Relaxed structures: Ir7NiGe4

In Ir7NiGe4, a fraction x of the Ge atoms was replaced by Sn. Every composition used one cell of 12 atoms with 4 of these sites, and the atoms and the lattice relaxed.

Ir7NiGe4 (C2/m), relaxed in r2SCAN:
{"group": "C2/m", "cell": {"a": 12.067, "b": 3.883, "c": 8.357, "beta": 120.25}, "sites": [["Ge", "4i", 0.136, 0, 0.4909], ["Ge", "4i", 0.1512, 0.5, 0.0092], ["Ir", "2a", 0, 0, 0], ["Ir", "4i", 0.0775, 0.5, 0.2662], ["Ir", "4i", 0.113, 0, 0.7825], ["Ir", "4i", 0.2497, 0, 0.3004], ["Ni", "2d", 0, 0.5, 0.5]]}

Ir7NiSnGe3 (Cm), relaxed in PBEsol:
{"group": "Cm", "cell": {"a": 12.248, "b": 3.857, "c": 8.53, "beta": 120.79}, "sites": [["Ge", "2a", 0.1313, 0, 0.5018], ["Ge", "2a", 0.1563, 0.5, 0.009], ["Ge", "2a", 0.3505, 0, 0.9961], ["Ir", "2a", 0.0918, 0.5, 0.2823], ["Ir", "2a", 0.114, 0, 0.7919], ["Ir", "2a", 0.2416, 0, 0.2283], ["Ir", "2a", 0.2476, 0.5, 0.7074], ["Ir", "2a", 0.4036, 0.5, 0.2269], ["Ir", "2a", 0.4312, 0, 0.7565], ["Ir", "2a", 0.4902, 0.5, 0.0028], ["Ni", "2a", 0.4926, 0, 0.4988], ["Sn", "2a", 0.3494, 0.5, 0.498]]}

Ir7NiSn2Ge2 (Cm), relaxed in PBEsol:
{"group": "Cm", "cell": {"a": 12.5, "b": 3.87, "c": 8.53, "beta": 120.09}, "sites": [["Ge", "2a", 0.3578, 0, 0.9938], ["Ge", "2a", 0.3628, 0.5, 0.4945], ["Ir", "2a", 0.0057, 0, 0.9964], ["Ir", "2a", 0.0733, 0.5, 0.25], ["Ir", "2a", 0.0772, 0, 0.7463], ["Ir", "2a", 0.2516, 0, 0.2923], ["Ir", "2a", 0.2542, 0.5, 0.7805], ["Ir", "2a", 0.4007, 0, 0.715], ["Ir", "2a", 0.4012, 0.5, 0.2247], ["Ni", "2a", 0.0036, 0.5, 0.4947], ["Sn", "2a", 0.1533, 0, 0.5067], ["Sn", "2a", 0.1588, 0.5, 0.0053]]}

Ir7NiSn3Ge (Cm), relaxed in PBEsol:
{"group": "Cm", "cell": {"a": 12.179, "b": 3.999, "c": 8.58, "beta": 118.82}, "sites": [["Ge", "2a", 0.1534, 0.5, 0.0113], ["Ir", "2a", 0.0029, 0, 0.0022], ["Ir", "2a", 0.0807, 0.5, 0.2531], ["Ir", "2a", 0.102, 0, 0.7826], ["Ir", "2a", 0.2467, 0, 0.2676], ["Ir", "2a", 0.2532, 0.5, 0.7229], ["Ir", "2a", 0.3931, 0.5, 0.2198], ["Ir", "2a", 0.4315, 0, 0.7525], ["Ni", "2a", 0.4989, 0, 0.5008], ["Sn", "2a", 0.1411, 0, 0.4922], ["Sn", "2a", 0.342, 0, 0.99], ["Sn", "2a", 0.3544, 0.5, 0.5048]]}

Ir7NiSn4 (C2/m), relaxed in PBEsol:
{"group": "C2/m", "cell": {"a": 12.322, "b": 4.038, "c": 8.612, "beta": 118.97}, "sites": [["Ir", "2a", 0, 0, 0], ["Ir", "4i", 0.0789, 0.5, 0.2587], ["Ir", "4i", 0.0977, 0, 0.771], ["Ir", "4i", 0.248, 0, 0.2734], ["Ni", "2d", 0, 0.5, 0.5], ["Sn", "4i", 0.1458, 0, 0.4958], ["Sn", "4i", 0.1565, 0.5, 0.0089]]}
